Computed properties of AgInSe2 (P42/m)

AgInSe2 was derived from AgAlSe2 (P42/m) by replacing Al by In.

How was it computed?
HSE06: hybrid DFT (VASP), gave the structure
r2SCAN: meta-GGA DFT (VASP), relaxed for itself
SevenNet-0: machine-learned potential, relaxed for itself

Computing times, on virtual CPUs of a shared Intel Xeon server
Method | k-points | One run
HSE06 (VASP) | 2×2×2 | 6.9 min on 2 CPUs
r2SCAN (VASP) | 4×4×4 | 5 min on 1 CPU
LAK (VASP) | 4×4×4 | 4 min on 2 CPUs
r2SCAN0 (VASP) | 2×2×2 | 3.8 min on 2 CPUs
SevenNet-0 | n/a | under 1 s on 1 CPU
One run is the wall time to compute the 8-atom cell from scratch, at fixed geometry with those k-points, plus any analysis of its bands, orbitals and charges, which differs between methods. Semilocal runs correct the energies, forces and stresses of HSE06 (VASP) for a coarse k-mesh, and a single run's time leaves them out.

The HSE06 k-mesh is coarse, which can put its gap about 0.1 eV off.

Where are the atoms?
data_AgInSe2
_symmetry_space_group_name_H-M 'P42/m'
_symmetry_Int_Tables_number 84
_cell_length_a 6.658
_cell_length_b 6.658
_cell_length_c 6.886
_cell_angle_alpha 90
_cell_angle_beta 90
_cell_angle_gamma 90
loop_
_atom_site_label
_atom_site_fract_x
_atom_site_fract_y
_atom_site_fract_z
In1 0 0 0.25
Se1 0.2207 0.1979 0
Ag1 0 0.5 0

What does the calculation predict?
Property | Method and value
Band gap (eV) | HSE06 gives 3.21, r2SCAN gives 2.40
Formation energy (eV/atom) | HSE06 gives −0.486, r2SCAN gives −0.435, SevenNet-0 gives −0.359
Volume per atom (Å³) | HSE06 gives 38.15, r2SCAN gives 33.60, SevenNet-0 gives 39.78
Bulk modulus (GPa) | HSE06 gives 5, r2SCAN gives 8, SevenNet-0 gives 5

In HSE06 the gap is indirect; the valence edge is mainly Se p and Ag d. r2SCAN0 typically makes a semiconductor's gap 0.7 eV too wide. The hybrid r2SCAN0 in the program VASP disagrees on the band gap, giving 4.07 eV. OFR2 in the program VASP has no result, as it failed a test of convergence.

What has been measured?
A sample of this composition has been made, with a cell that fits I-42d (quoted by Ozaki and Adachi, 2006).

What is known of its stability?
At 0 K, PBEsol in the program VASP finds almost no stiffness against one strain, though local-orbital AM05 in the program SIESTA finds no imaginary vibration at the zone centre.